Relaxed structures: Hf6CoZn2

The amount of Nb in Hf6CoZn2 was varied, by putting it in place of one Hf atom (13-fold site) in cells of 27, 18 and 9 atoms. In each cell the atoms and the lattice relaxed.

Hf6CoZn2 (P-62m), relaxed in PBEsol (VASP):
{"group": "P-62m", "cell": {"a": 7.724, "c": 3.198}, "sites": [["Co", "1a", 0, 0, 0], ["Hf", "3f", 0, 0.6012, 0], ["Hf", "3g", 0, 0.2513, 0.5], ["Zn", "2d", "1/3", "2/3", 0.5]]}

Nb substituting for Hf (13-fold site) in Hf6CoZn2 (P-62m), 5.56% Nb, relaxed in r2SCAN (VASP):
{"group": "Amm2", "cell": {"a": 9.726, "b": 13.425, "c": 7.747}, "sites": [["Co", "2a", 0, 0, 0.9917], ["Co", "4c", 0.3308, 0, 0.0015], ["Hf", "2b", 0.5, 0, 0.7515], ["Hf", "4c", 0.1666, 0, 0.7466], ["Hf", "4c", 0.3256, 0, 0.3997], ["Hf", "4d", 0, 0.1996, 0.8003], ["Hf", "4e", 0.5, 0.1232, 0.1252], ["Hf", "8f", 0.1651, 0.1239, 0.1267], ["Hf", "8f", 0.3346, 0.2002, 0.8009], ["Nb", "2a", 0, 0, 0.4001], ["Zn", "4e", 0.5, 0.1657, 0.5006], ["Zn", "8f", 0.1629, 0.1666, 0.4996]]}

Nb substituting for Hf (13-fold site) in Hf6CoZn2 (P-62m), 5.56% Nb, relaxed in PBEsol (VASP):
{"group": "Amm2", "cell": {"a": 9.57, "b": 13.345, "c": 7.696}, "sites": [["Co", "2a", 0, 0, 0.9941], ["Co", "4c", 0.3317, 0, 0.0006], ["Hf", "2b", 0.5, 0, 0.7479], ["Hf", "4c", 0.1667, 0, 0.7444], ["Hf", "4c", 0.3276, 0, 0.3984], ["Hf", "4d", 0, 0.1987, 0.8012], ["Hf", "4e", 0.5, 0.1252, 0.1266], ["Hf", "8f", 0.1654, 0.1251, 0.1282], ["Hf", "8f", 0.3338, 0.1998, 0.8012], ["Nb", "2a", 0, 0, 0.4], ["Zn", "4e", 0.5, 0.1655, 0.5003], ["Zn", "8f", 0.163, 0.1663, 0.4993]]}

Nb substituting for Hf (13-fold site) in Hf6CoZn2 (P-62m), 8.33% Nb, relaxed in r2SCAN (VASP):
{"group": "Amm2", "cell": {"a": 6.477, "b": 13.393, "c": 7.732}, "sites": [["Co", "2a", 0, 0, 0.9916], ["Co", "2b", 0.5, 0, 0.0018], ["Hf", "2b", 0.5, 0, 0.3999], ["Hf", "4c", 0.2518, 0, 0.7457], ["Hf", "4d", 0, 0.2002, 0.8005], ["Hf", "4e", 0.5, 0.2001, 0.8015], ["Hf", "8f", 0.2467, 0.1231, 0.1276], ["Nb", "2a", 0, 0, 0.4008], ["Zn", "8f", 0.2473, 0.1661, 0.5]]}

Nb substituting for Hf (13-fold site) in Hf6CoZn2 (P-62m), 8.33% Nb, relaxed in PBEsol (VASP):
{"group": "Amm2", "cell": {"a": 6.379, "b": 13.323, "c": 7.683}, "sites": [["Co", "2a", 0, 0, 0.9932], ["Co", "2b", 0.5, 0, 0.0012], ["Hf", "2b", 0.5, 0, 0.3991], ["Hf", "4c", 0.2512, 0, 0.7438], ["Hf", "4d", 0, 0.1993, 0.801], ["Hf", "4e", 0.5, 0.2003, 0.8018], ["Hf", "8f", 0.2476, 0.1244, 0.1285], ["Nb", "2a", 0, 0, 0.4007], ["Zn", "8f", 0.2458, 0.1658, 0.4997]]}

Nb substituting for Hf (13-fold site) in Hf6CoZn2 (P-62m), 16.7% Nb, relaxed in r2SCAN (VASP):
9
Lattice="0 0 -3.2201 3.8465 -6.6623 0 -7.7089 -0.0092 0" pbc="T T T"
Hf 2.844 -4.926 -1.61
Zn 0.005 -4.438 -1.61
Zn -3.868 -2.232 -1.61
Hf -0.909 -1.684 -1.61
Hf -5.796 -0.064 -1.61
Co 3.821 -6.618 0
Hf -2.304 -4.014 0
Nb 1.548 -2.681 0
Hf -3.081 -0.021 0

Nb substituting for Hf (13-fold site) in Hf6CoZn2 (P-62m), 16.7% Nb, relaxed in PBEsol (VASP):
9
Lattice="0 0 -3.1793 3.8187 -6.6141 0 -7.6609 -0.0136 0" pbc="T T T"
Hf 2.821 -4.885 -1.59
Zn 0.011 -4.398 -1.59
Zn -3.858 -2.222 -1.59
Hf -0.915 -1.686 -1.59
Hf -5.743 -0.064 -1.59
Co 3.797 -6.576 0
Hf -2.293 -3.99 0
Nb 1.531 -2.652 0
Hf -3.059 -0.023 0
